Crystal record: Ga2ZnGeO6 (R3)

This crystal was modelled from Sc2ZnGeO6 (R3) by replacing Sc by Ga.

How was it computed?
HSE06: hybrid DFT (our DFT code), gave the structure
r2SCAN: meta-GGA DFT (our DFT code), relaxed for itself
HISS+SOC: hybrid DFT (our DFT code), relaxed for itself
SevenNet-0: machine-learned potential, relaxed for itself

Computing times, on virtual CPUs of a shared AMD EPYC server
Method | k-points | One run
HSE06 (our DFT code) | 6×6×6 | 64 s on 2 CPUs
r2SCAN (our DFT code) | 6×6×6 | 37 s on 1 CPU
MN15-L (VASP) | 6×6×6 | not given
r2SCAN+D3(BJ)-ATM (our DFT code) | 6×6×6 | 33 s on 1 CPU
HISS+SOC (our DFT code) | 3×3×3 | 2 min on 2 CPUs
HSE06+BSE (VASP) | 6×6×6 | not given
SevenNet-0 | n/a | under 1 s on 1 CPU
One run is the wall time to compute the 10-atom cell from scratch, at fixed geometry with those k-points, plus any analysis of its bands, orbitals and charges, which differs between methods. Semilocal runs correct the energies, forces and stresses of HISS+SOC (our DFT code) for a coarse k-mesh, and a single run's time leaves them out. The time of a method with +BSE in its name includes its semilocal bands and screening, but not the run whose gap it borrows.

HISS is a doubly range-separated hybrid on PBE, with exact exchange only at middle range.

Where are the atoms?
The crystal is trigonal (R3). Its primitive cell in extended XYZ format, in Å:
10
Lattice="2.4962 -1.4412 4.504 0 2.8824 4.504 -2.4962 -1.4412 4.504" pbc="T T T"
O -1.653 0.08 7.24
O 0.896 1.392 7.24
O 0.758 -1.472 7.24
O -0.652 -1.293 5.087
O -0.794 1.211 5.087
O 1.446 0.082 5.087
Ga 0 0 10.455
Ga 0 0 3.589
Zn 0 0 13.405
Ge 0 0 6.373

Zn has 6 O at 1.98 to 2.31 Å; Ga has 6 O at 1.92 to 2.08 Å; Ge has 6 O at 1.87 to 1.94 Å.

What does the calculation predict?
Property | HSE06 | r2SCAN | HISS+SOC | SevenNet-0
Band gap (eV) | 4.36 | 3.10 | 5.75 | n/a
Formation energy (eV/atom) | −1.771 | −1.899 | n/a | −1.708
Volume per atom (Å³) | 9.72 | 9.72 | 9.54 | 10.18
Bulk modulus (GPa) | n/a | n/a | 238 | 184
Harmonic-mean electron mass (m_e) | n/a | 0.251 | 0.296 | n/a
Harmonic-mean hole mass (m_e) | n/a | 2.03 | n/a | n/a
Shear modulus (GPa) | n/a | n/a | 94 | 63
Debye temperature from elasticity (K) | n/a | n/a | 597 | 498
Highest TO phonon at Γ (cm⁻¹) | 714 | 703 | 751 | 656

In HSE06 the gap is indirect. Excitons were added by the Bethe-Salpeter equation (HSE06+BSE, in VASP), on r2SCAN bands moved rigidly to the gap of HSE06. The equation's k-mesh and limited bands can put its refractive index 5% off, or 10% near the absorption edge. HSE06's gap is often 1 to 3 eV too narrow in a wide-gap crystal, and about 1 eV in a thin film, which puts the excitons too low by as much, and an index up to 15% too high. In HSE06+BSE, the mean refractive index at 589 nm is 2.02.

What is known of its stability?
At 0 K, HSE06 finds no imaginary vibration at the zone centre.